Relaxed structures: NiNb2S4Se2

Sheets with different numbers of layers were taken from layered NiNb2S4Se2, stacked as in the bulk. Each sheet stands free in vacuum, and its atoms and in-plane lattice relaxed.

A sheet of NiNb2S4Se2 (C2/m), 1 layer, relaxed in r2SCAN+D3(BJ):
9
Lattice="9.0975 -0.0115 0 -0.6012 3.2638 0 0 0 16.4378" pbc="T T F"
S 1.33 0.245 6.511
Se 6.705 2.922 6.791
S 4.245 0.782 6.943
Nb 2.316 2.114 7.796
Ni 0 0 8.219
Nb 6.18 1.138 8.642
S 4.251 2.47 9.495
Se 1.791 0.33 9.646
S 7.167 3.007 9.927

A sheet of NiNb2S4Se2 (C2/m), 1 layer, relaxed in rVV10:
9
Lattice="9.206 -0.0082 0 -0.6071 3.2961 0 0 0 16.4378" pbc="T T F"
S 1.348 0.248 6.483
Se 6.781 2.953 6.757
S 4.295 0.791 6.921
Nb 2.342 2.135 7.791
Ni 0 0 8.219
Nb 6.257 1.153 8.647
S 4.304 2.497 9.517
Se 1.817 0.335 9.68
S 7.251 3.04 9.954

A sheet of NiNb2S4Se2 (C2/m), 2 layers, relaxed in r2SCAN+D3(BJ):
18
Lattice="9.1083 -0.008 0 -0.6006 3.2607 0 0 0 22.4456" pbc="T T F"
S 1.33 0.245 6.535
Se 6.718 2.923 6.812
S 4.251 0.783 6.959
Nb 2.323 2.114 7.815
Ni 0.002 0 8.243
Nb 6.183 1.139 8.657
S 4.255 2.469 9.519
Se 1.799 0.331 9.664
S 7.169 3.006 9.937
S -0.079 1.671 12.509
Se 5.892 1.085 12.782
S 2.836 2.208 12.927
Nb 1.508 0.278 13.788
Ni 7.689 1.416 14.202
Nb 4.767 2.564 14.63
S 3.44 0.634 15.487
Se 0.372 1.754 15.634
S 6.361 1.172 15.91

A sheet of NiNb2S4Se2 (C2/m), 2 layers, relaxed in rVV10:
18
Lattice="9.2262 -0.0042 0 -0.607 3.2955 0 0 0 22.4456" pbc="T T F"
S 1.351 0.249 6.478
Se 6.804 2.957 6.744
S 4.305 0.793 6.905
Nb 2.352 2.137 7.778
Ni 0.003 0 8.212
Nb 6.267 1.154 8.627
S 4.313 2.498 9.51
Se 1.829 0.337 9.666
S 7.259 3.041 9.932
S -0.075 1.69 12.513
Se 5.962 1.098 12.779
S 2.871 2.232 12.936
Nb 1.525 0.281 13.818
Ni 7.789 1.435 14.233
Nb 4.832 2.594 14.668
S 3.486 0.642 15.54
Se 0.38 1.774 15.702
S 6.441 1.186 15.968
